Relaxed structures: H4MnPO5F

One point defect at a time was put into H4MnPO5F: H vacancy (site 3 of 4); O vacancy (site 5 of 5). The perfect cell has 24 atoms. Its lattice was held, and the atoms relaxed.

A neutral H vacancy (site 3 of 4) in H4MnPO5F (P-1), 24-atom cell, spin-polarized, relaxed in r2SCAN+rVV10:
23
Lattice="5.434 0.0462 -0.0925 1.7832 5.3578 0.0364 2.0436 0.6146 7.5816" pbc="T T T"
O 5.757 3.714 0.733
O 4.842 0.774 1.023
Mn 1.167 1.703 1.43
P 5.661 5.036 1.49
H 3.417 2.369 1.575
O 4.219 5.478 1.628
O 2.579 2.753 1.879
F 6.099 4.685 2.969
O 5.864 1.886 3.277
H 2.964 3.573 3.404
H 5.486 1.124 3.741
H 3.812 4.83 3.691
H 6.153 2.506 3.979
O 3.294 4.147 4.138
F 3.193 1.388 4.648
O 6.369 3.17 5.691
O 5.199 0.67 5.877
H 5.644 3.773 5.985
P 3.727 0.972 6.077
H 6.16 2.299 6.084
Mn 8.221 4.286 6.163
O 4.685 5.127 6.487
O 3.495 2.238 6.906

A neutral H vacancy (site 3 of 4) in H4MnPO5F (P-1), 24-atom cell, spin-polarized, relaxed in rVV10:
23
Lattice="5.5019 0.0375 -0.0806 1.7964 5.4118 0.0309 2.0869 0.6029 7.6951" pbc="T T T"
O 5.852 3.761 0.725
O 4.887 0.812 1.055
Mn 1.194 1.714 1.468
P 5.724 5.091 1.5
H 3.478 2.385 1.632
O 4.252 5.509 1.634
O 2.624 2.768 1.933
F 6.162 4.727 3.012
O 5.931 1.903 3.34
H 2.988 3.601 3.455
H 5.546 1.124 3.791
H 3.869 4.858 3.763
H 6.238 2.51 4.063
O 3.312 4.184 4.201
F 3.255 1.375 4.711
O 6.467 3.175 5.771
O 5.285 0.661 5.989
H 5.73 3.784 6.064
P 3.79 0.956 6.177
H 6.257 2.296 6.176
Mn 8.334 4.304 6.258
O 4.754 5.138 6.568
O 3.535 2.238 7.009

A neutral O vacancy (site 5 of 5) in H4MnPO5F (P-1), 24-atom cell, spin-polarized, relaxed in r2SCAN+rVV10:
23
Lattice="5.434 0.0462 -0.0925 1.7832 5.3578 0.0364 2.0436 0.6146 7.5816" pbc="T T T"
O 5.736 3.792 0.706
O 4.58 0.871 1.026
H 2.918 3.621 1.092
Mn 0.978 1.769 1.368
P 5.338 5.127 1.44
H 3.629 2.276 1.469
O 2.881 2.878 1.718
F 5.884 4.711 2.972
O 5.933 1.861 3.323
H 3.065 3.633 3.456
H 5.692 1.059 3.813
H 4.214 4.549 3.912
H 6.159 2.52 4.006
O 3.344 4.222 4.185
F 3.109 1.329 4.66
O 6.368 3.182 5.732
O 5.19 0.674 5.803
P 3.733 0.984 6.065
H 6.168 2.302 6.106
H 5.649 3.775 6.054
Mn 8.21 4.326 6.197
O 4.727 5.141 6.591
O 3.527 2.261 6.868

A neutral O vacancy (site 5 of 5) in H4MnPO5F (P-1), 24-atom cell, spin-polarized, relaxed in rVV10:
23
Lattice="5.5019 0.0375 -0.0806 1.7964 5.4118 0.0309 2.0869 0.6029 7.6951" pbc="T T T"
O 5.81 3.839 0.706
H 2.949 3.653 1.078
O 4.595 0.892 1.164
Mn 6.419 1.887 1.318
P 5.341 5.169 1.472
H 3.623 2.299 1.555
O 2.881 2.944 1.755
F 5.811 4.642 3.064
O 6.199 1.73 3.395
H 2.947 3.782 3.489
H 6.217 0.841 3.815
H 4.218 4.548 3.946
H 6.307 2.404 4.108
O 3.275 4.392 4.196
F 3.292 1.394 4.713
O 6.449 3.196 5.772
O 5.304 0.713 6.038
H 5.719 3.813 6.057
P 3.807 1 6.178
H 6.221 2.316 6.17
Mn 8.299 4.358 6.297
O 4.785 5.171 6.607
O 3.512 2.273 7.002
